Relaxed structures: InGaPAs

The amount of Zn in InGaPAs was varied, by putting it in place of one In atom in cells of 28 and 16 atoms. In each cell the atoms and the lattice relaxed.

Zn substituting for In in InGaPAs (R3m), 14.3% Zn, relaxed in PBE (Quantum ESPRESSO):
{"group": "R3", "cell": {"a": 10.865, "c": 20.249}, "sites": [["As", "3a", 0, 0, 0.8608], ["As", "9b", 0.0475, 0.239, 0.519], ["As", "9b", 0.1426, 0.7144, 0.8529], ["Ga", "3a", 0, 0, 0.4791], ["Ga", "9b", 0.0472, 0.2369, 0.1436], ["Ga", "9b", 0.1468, 0.7129, 0.4802], ["In", "9b", 0.0494, 0.2426, 0.6508], ["In", "9b", 0.1431, 0.719, 0.9848], ["P", "3a", 0, 0, 0.362], ["P", "9b", 0.0442, 0.2239, 0.0269], ["P", "9b", 0.1441, 0.7153, 0.3627], ["Zn", "3a", 0, 0, 0.9853]]}

Zn substituting for In in InGaPAs (R3m), 25% Zn, relaxed in PBE (Quantum ESPRESSO):
{"group": "R3m", "cell": {"a": 8.188, "c": 20.074}, "sites": [["As", "3a", 0, 0, 0.9981], ["As", "9b", 0.1675, 0.335, 0.338], ["Ga", "3a", 0, 0, 0.3774], ["Ga", "9b", 0.1695, 0.339, 0.7123], ["In", "9b", 0.0052, 0.5026, 0.8718], ["P", "3a", 0, 0, 0.4955], ["P", "9b", 0.0167, 0.5083, 0.4971], ["Zn", "3a", 0, 0, 0.8713]]}
